Relaxed structures: TiNbO4

Biaxial strain was applied to TiNbO4 in the (001) plane. Positive strain is tensile. The atoms and the rest of the lattice relaxed, so that the only stress is the imposed one.

TiNbO4 (I-4m2), -1.2% biaxial strain in the (001) plane, spin-polarized, relaxed in PBEsol (VASP):
{"group": "I-4m2", "cell": {"a": 3.854, "c": 9.79}, "sites": [["Nb", "2a", 0, 0, 0], ["O", "4e", 0, 0, 0.2067], ["O", "4f", 0, 0.5, 0.5433], ["Ti", "2d", 0, 0.5, 0.75]]}

TiNbO4 (I-4m2), +1.2% biaxial strain in the (001) plane, spin-polarized, relaxed in PBEsol (VASP):
{"group": "I-4m2", "cell": {"a": 3.948, "c": 9.364}, "sites": [["Nb", "2a", 0, 0, 0], ["O", "4e", 0, 0, 0.214], ["O", "4f", 0, 0.5, 0.5362], ["Ti", "2d", 0, 0.5, 0.75]]}

TiNbO4 (I-4m2), +2.4% biaxial strain in the (001) plane, relaxed in PBEsol (VASP):
{"group": "I-4m2", "cell": {"a": 3.995, "c": 9.175}, "sites": [["Nb", "2a", 0, 0, 0], ["O", "4e", 0, 0, 0.2178], ["O", "4f", 0, 0.5, 0.5327], ["Ti", "2d", 0, 0.5, 0.75]]}

TiNbO4 (I-4m2), +2.4% biaxial strain in the (001) plane, other dimensions held, spin-polarized, relaxed in PBEsol (VASP):
{"group": "I-4m2", "cell": {"a": 3.995, "c": 9.572}, "sites": [["Nb", "2a", 0, 0, 0], ["O", "4e", 0, 0, 0.2093], ["O", "4f", 0, 0.5, 0.5394], ["Ti", "2d", 0, 0.5, 0.75]]}
